Relaxed structures: SiO2

In SiO2, every Si atom was replaced by Ge or Sn. Each began in the structure of SiO2, and the atoms and the lattice relaxed within its symmetry.

SiO2 (P41212), relaxed in optB86b-vdW (VASP):
{"group": "P4_12_12", "cell": {"a": 4.902, "c": 6.729}, "sites": [["O", "8b", 0.1347, 0.2326, 0.8058], ["Si", "4a", 0.1847, 0.8153, 0.25]]}

SiO2 (P41212), relaxed in SCAN (VASP):
{"group": "P4_12_12", "cell": {"a": 4.963, "c": 6.89}, "sites": [["O", "8b", 0.1111, 0.2379, 0.818], ["Si", "4a", 0.1963, 0.8037, 0.25]]}

SiO2 (P41212), relaxed in rev-vdW-DF2 (CP2K):
{"group": "P4_12_12", "cell": {"a": 4.904, "c": 6.754}, "sites": [["O", "8b", 0.134, 0.233, 0.8056], ["Si", "4a", 0.1861, 0.8139, 0.25]]}

GeO2 (P41212), relaxed in optB86b-vdW (VASP):
{"group": "P4_12_12", "cell": {"a": 4.902, "c": 7.072}, "sites": [["Ge", "4a", 0.166, 0.834, 0.25], ["O", "8b", 0.1858, 0.2231, 0.7858]]}

GeO2 (P41212), relaxed in BEEF-vdW (VASP):
{"group": "P4_12_12", "cell": {"a": 5.077, "c": 7.21}, "sites": [["Ge", "4a", 0.1771, 0.8229, 0.25], ["O", "8b", 0.163, 0.2265, 0.7927]]}

GeO2 (P41212), relaxed in SCAN (VASP):
{"group": "P4_12_12", "cell": {"a": 4.935, "c": 7.146}, "sites": [["Ge", "4a", 0.1688, 0.8312, 0.25], ["O", "8b", 0.1797, 0.2241, 0.7891]]}

GeO2 (P41212), relaxed in rev-vdW-DF2 (CP2K):
{"group": "P4_12_12", "cell": {"a": 4.914, "c": 7.154}, "sites": [["Ge", "4a", 0.1659, 0.8341, 0.25], ["O", "8b", 0.1878, 0.2224, 0.7861]]}
